Relaxed structures: SrTl2O2

In SrTl2O2, a fraction x of the Sr atoms was replaced by Ba. Every composition used one cell of 10 atoms with 2 of these sites, and the atoms and the lattice relaxed.

SrTl2O2 (R-3m), relaxed in r2SCAN+D3(BJ) (VASP):
{"group": "R-3m", "cell": {"a": 3.609, "c": 27.488}, "sites": [["O", "6c", 0, 0, 0.3851], ["Sr", "3a", 0, 0, 0], ["Tl", "6c", 0, 0, 0.2261]]}

SrTl2O2 (started in R-3m), relaxed in rev-vdW-DF2 (VASP) (doubtful: it relaxed to a cell whose proportions differ from the given one's by over 8%):
{"group": "C2/m", "cell": {"a": 6.301, "b": 3.638, "c": 9.394, "beta": 102.93}, "sites": [["O", "4i", 0.1151, 0.5, 0.8456], ["Sr", "2a", 0, 0, 0], ["Tl", "4i", 0.2258, 0, 0.6778]]}

SrTl2O2 (started in R-3m), relaxed in vdW-DF3-opt1 (Quantum ESPRESSO):
{"group": "C2/m", "cell": {"a": 6.248, "b": 3.608, "c": 9.268, "beta": 103.0}, "sites": [["O", "4i", 0.1149, 0.5, 0.8446], ["Sr", "2a", 0, 0, 0], ["Tl", "4i", 0.2251, 0, 0.6754]]}

SrTl2O2 (started in R-3m), relaxed in LDA (SIESTA):
{"group": "C2/m", "cell": {"a": 6.193, "b": 3.576, "c": 9.037, "beta": 103.21}, "sites": [["O", "4i", 0.114, 0.5, 0.842], ["Sr", "2a", 0, 0, 0], ["Tl", "4i", 0.2236, 0, 0.6708]]}

BaSrTl4O4 (P2/m), relaxed in rev-vdW-DF2 (VASP) (doubtful: it relaxed to a cell whose proportions differ from the given one's by over 8%):
{"group": "P2/m", "cell": {"a": 6.45, "b": 3.704, "c": 9.382, "beta": 103.16}, "sites": [["Ba", "1a", 0, 0, 0], ["O", "2m", 0.3955, 0, 0.1579], ["O", "2n", 0.1235, 0.5, 0.8341], ["Sr", "1e", 0.5, 0.5, 0], ["Tl", "2m", 0.2287, 0, 0.6728], ["Tl", "2n", 0.2801, 0.5, 0.3274]]}

BaSrTl4O4 (P2/m), relaxed in vdW-DF3-opt1 (Quantum ESPRESSO):
{"group": "P2/m", "cell": {"a": 6.418, "b": 3.68, "c": 9.256, "beta": 103.38}, "sites": [["Ba", "1a", 0, 0, 0], ["O", "2m", 0.398, 0, 0.1593], ["O", "2n", 0.124, 0.5, 0.8311], ["Sr", "1e", 0.5, 0.5, 0], ["Tl", "2m", 0.2273, 0, 0.6697], ["Tl", "2n", 0.2828, 0.5, 0.3302]]}

BaSrTl4O4 (P2/m), relaxed in LDA (SIESTA):
{"group": "P2/m", "cell": {"a": 6.353, "b": 3.65, "c": 9.014, "beta": 103.6}, "sites": [["Ba", "1a", 0, 0, 0], ["O", "2m", 0.3981, 0, 0.1617], ["O", "2n", 0.1218, 0.5, 0.8284], ["Sr", "1e", 0.5, 0.5, 0], ["Tl", "2m", 0.2265, 0, 0.6649], ["Tl", "2n", 0.2829, 0.5, 0.335]]}

BaTl2O2 (R-3m), relaxed in r2SCAN+D3(BJ) (VASP):
{"group": "R-3m", "cell": {"a": 3.756, "c": 27.505}, "sites": [["Ba", "3a", 0, 0, 0], ["O", "6c", 0, 0, 0.3903], ["Tl", "6c", 0, 0, 0.2229]]}

BaTl2O2 (started in R-3m), relaxed in rev-vdW-DF2 (VASP) (doubtful: it relaxed to a cell whose proportions differ from the given one's by over 8%):
{"group": "C2/m", "cell": {"a": 6.556, "b": 3.786, "c": 9.404, "beta": 103.43}, "sites": [["Ba", "2a", 0, 0, 0], ["O", "4i", 0.1103, 0.5, 0.8307], ["Tl", "4i", 0.223, 0, 0.6686]]}

BaTl2O2 (started in R-3m), relaxed in LDA (SIESTA):
{"group": "C2/m", "cell": {"a": 6.47, "b": 3.736, "c": 9.018, "beta": 103.83}, "sites": [["Ba", "2a", 0, 0, 0], ["O", "4i", 0.1083, 0.5, 0.8249], ["Tl", "4i", 0.2202, 0, 0.6602]]}
